Mg2Sn4CN (P-3m1)

Mg2Sn4CN was built from Mg2Zr4CN (P-3m1) by replacing Zr by Sn.

Method
We optimised the atoms and lattice with plane-wave r2SCAN in VASP, keeping the symmetry. For comparison we relaxed it with PBEsol (Quantum ESPRESSO) and the machine-learned potential PET-OMAD-S.

Computing times, on virtual CPUs of a shared Intel Xeon server
Method | k-points | One run
r2SCAN (VASP) | 15×15×3 | not given
PBEsol (Quantum ESPRESSO) | 15×15×3 | 3.8 min on 8 CPUs
r2SCAN-L (VASP) | 15×15×3 | not given
SCAN (VASP) | 15×15×3 | not given
HSE06 (VASP) | 12×12×2 | not given
PET-OMAD-S | n/a | under 1 s on 1 CPU
One run is the wall time to compute the 8-atom cell from scratch, at fixed geometry with those k-points, plus any analysis of its bands, orbitals and charges, which differs between methods. HSE06 (VASP) takes its exact exchange from every second k-point along each axis.

A machine-learned potential finds that this structure, once disturbed, distorts and gains at least 70 meV per atom. The formation energy's elemental references include diamond-cubic C. The density of states is a broadened average over interpolated bands, and can be 20% or more from the value at the Fermi level itself.

Properties
Method | Formation energy (eV/atom) | Volume per atom (Å³) | Bulk modulus (GPa) | Density of states at E_F (states/eV per atom)
r2SCAN | 0.498 | 19.07 | n/a | 0.41
PBEsol | 0.384 | 19.03 | n/a | 0.41
PET-OMAD-S | 0.397 | 19.13 | 53 | n/a

It has no band gap in r2SCAN. It has none in HSE06 either.

Stability
At 0 K, PET-OMAD-S finds it unstable, with imaginary vibration at the zone centre (down to 133i cm⁻¹). In r2SCAN it is unstable against its elements.

Structure
{"space_group": "P-3m1 (No. 164)", "abc_angstrom": [3.377, 3.377, 15.451], "angles": [90, 90, 120], "sites": [["C", "1a", 0, 0, 0], ["N", "1b", 0, 0, 0.5], ["Mg", "2d", 0.3333, 0.6667, 0.2479], ["Sn", "2d", 0.6667, 0.3333, 0.4058], ["Sn", "2d", 0.6667, 0.3333, 0.0895]]}